Relaxed structures: TaVN2

One point defect at a time was put into TaVN2: V vacancy; Ta vacancy; C interstitial. The perfect cell has 36 atoms. Its lattice was held, and the atoms relaxed.

A neutral V vacancy in TaVN2 (P-6m2), 36-atom cell, relaxed in PBEsol (VASP):
{"group": "R3m", "cell": {"a": 8.521, "c": 16.483}, "sites": [["N", "9b", 0.2142, 0.4283, 0.7476], ["N", "9b", 0.2144, 0.4289, 0.5858], ["N", "9b", 0.2204, 0.1102, 0.2534], ["N", "9b", 0.2209, 0.1105, 0.7467], ["N", "9b", 0.2219, 0.1109, 0.5892], ["N", "9b", 0.2221, 0.1111, 0.4107], ["Ta", "3a", 0, 0, 0.1566], ["Ta", "3a", 0, 0, 0.4995], ["Ta", "3a", 0, 0, 0.8433], ["Ta", "18c", 0.0001, 0.3344, 0.1667], ["V", "3a", 0, 0, 0.3311], ["V", "3a", 0, 0, 0.6687], ["V", "18c", 0.0023, 0.338, 0.3334]]}

A neutral Ta vacancy in TaVN2 (P-6m2), 36-atom cell, relaxed in PBEsol (VASP):
{"group": "R3m", "cell": {"a": 8.521, "c": 16.483}, "sites": [["N", "9b", 0.216, 0.432, 0.5904], ["N", "9b", 0.2165, 0.433, 0.4094], ["N", "9b", 0.2211, 0.4423, 0.254], ["N", "9b", 0.2213, 0.4425, 0.0803], ["N", "9b", 0.2216, 0.4432, 0.7454], ["N", "9b", 0.2219, 0.4437, 0.9205], ["Ta", "3a", 0, 0, 0.1653], ["Ta", "3a", 0, 0, 0.5013], ["Ta", "18c", 0.0066, 0.337, 0.5], ["V", "3a", 0, 0, 0.3338], ["V", "3a", 0, 0, 0.6734], ["V", "3a", 0, 0, 0.9921], ["V", "18c", 0.0018, 0.3335, 0.3333]]}

A neutral C interstitial in TaVN2 (P-6m2), 36-atom cell, relaxed in PBEsol (VASP):
37
Lattice="4.2603 2.4597 -5.4943 4.2603 -2.4597 5.4943 0 -4.9193 -5.4943" pbc="T T T"
Ta 4.258 -2.45 -8.25
N 1.432 -4.123 -6.794
N 4.262 -4.106 -6.81
N 7.093 -4.131 -6.806
N 2.866 -1.672 -6.778
N 5.654 -1.657 -6.792
N 4.261 0.81 -6.786
V 6.946 -2.552 -5.53
V 1.559 -2.527 -5.528
V 4.261 -2.48 -5.489
V 2.866 0.008 -5.478
V 5.665 -0.001 -5.483
V 4.259 2.454 -5.489
N 1.439 -4.097 -4.198
N 4.255 -4.115 -4.182
N 7.064 -4.113 -4.198
N 2.944 -1.658 -4.184
N 5.584 -1.667 -4.185
N 4.263 0.828 -4.199
Ta 2.841 -4.932 -2.739
Ta 5.671 -4.935 -2.737
Ta 1.468 -2.474 -2.715
Ta 4.256 -2.486 -2.718
Ta 7.031 -2.496 -2.697
Ta 2.856 -0.001 -2.743
Ta 5.67 -0.007 -2.745
N 4.257 -4.14 -1.29
N 2.834 -1.639 -1.285
N 5.68 -1.631 -1.283
V 4.268 -2.386 0.009
V 2.842 -0.008 0.004
V 5.673 -0.01 0.004
C 3.633 -3.961 1.214
N 4.924 -3.886 1.198
N 2.827 -1.594 1.302
N 5.701 -1.583 1.304
Ta 4.265 -2.471 2.749
